Computed properties of Lu2Rh2Sb (Immm)

Lu2Rh2Sb was built from La2Rh2Sb (Immm) by replacing La by Lu.

Method
The geometry is from r2SCAN (our DFT code, 500 eV cutoff) under symmetry constraints. Values from PBEsol (our DFT code) follow a separate relaxation.

Computing times, on virtual CPUs of a shared AMD EPYC server
Method | k-points | One run
r2SCAN (our DFT code) | 10×10×10 | 66 s on 1 CPU
PBEsol (our DFT code) | 10×10×10 | 53 s on 1 CPU
OFR2 (VASP) | 10×10×10 | not given
r2SCAN+SOC (our DFT code) | 10×10×10 | 81 s on 2 CPUs
HSE06 (our DFT code) | 8×8×8 | 41 s on 8 CPUs
HISS+SOC (our DFT code) | 8×8×8 | 2.4 min on 16 CPUs
PBEsol+DMFT (w2dynamics) | 10×10×10 | not given
One run is the wall time to compute the 5-atom cell from scratch, at fixed geometry with those k-points, plus any analysis of its bands, orbitals and charges, which differs between methods. DMFT's k-points and times are for primitive cells, which can have fewer atoms, and one run covers its bands and all the iterations of its loop.

The plasma energy is the unscreened one, from the bands' slopes on the Fermi surface, which was sampled on a fine grid of its own, and not on the k-mesh. It is not the plasmon's energy, which is shifted by transitions between bands. Among metals that have been measured, Drude fits to optical data mostly come within 10% of such values for simple and noble metals. They are up to about 40% lower for transition metals and their compounds, and lower still for strongly correlated ones. The mean over directions is a root mean square. The resistivity is only the part that phonons cause in a perfect, ordered crystal, by the Boltzmann equation with harmonic phonons and no thermal expansion. In tests, half of 74 compounds measured 1.1 to 2 times r2SCAN's value, or 1.2 to 2.1 times PBEsol's, in part from their defects. A quarter measured more, carbides often several times as much, and a few about a third less than was computed. The mean over directions is the inverse of the mean conductivity, and is near a polycrystal's value.

Structure
Orthorhombic, Immm (No. 71), with a = 4.367 Å, b = 5.722 Å, c = 8.052 Å
Rh 4g (0, 0.270, 0)
Sb 2b (1/2, 0, 0)
Lu 4i (0, 0, 0.298)

Properties
Formation energy (eV/atom): r2SCAN gives −0.958, PBEsol gives −0.868
Volume per atom (Å³): r2SCAN gives 20.12, PBEsol gives 19.73
Resistivity from phonons at 300 K (mean over directions), in μΩ cm: r2SCAN gives 28.7, PBEsol gives 31.0
Drude plasma energy (mean over directions), in eV: r2SCAN gives 3.86, PBEsol gives 3.86

It has no band gap in r2SCAN, and the states at the Fermi level are mainly Lu d and Rh d. It has none in HSE06 or HISS+SOC either. Dynamical mean-field theory (PBEsol+DMFT in w2dynamics; U = 4.5 eV and J = 0.67 eV on Rh d; a static U of 2 eV on Sb p; no 4f states) describes the paramagnet at 600 K. Such results depend on U and J, and some true Mott insulators stay metals. The paramagnet is a Fermi liquid. It has a mass enhancement of 1.0 and no large unscreened d moment.

Stability
At 0 K, r2SCAN finds no imaginary vibration in a supercell of 320 atoms.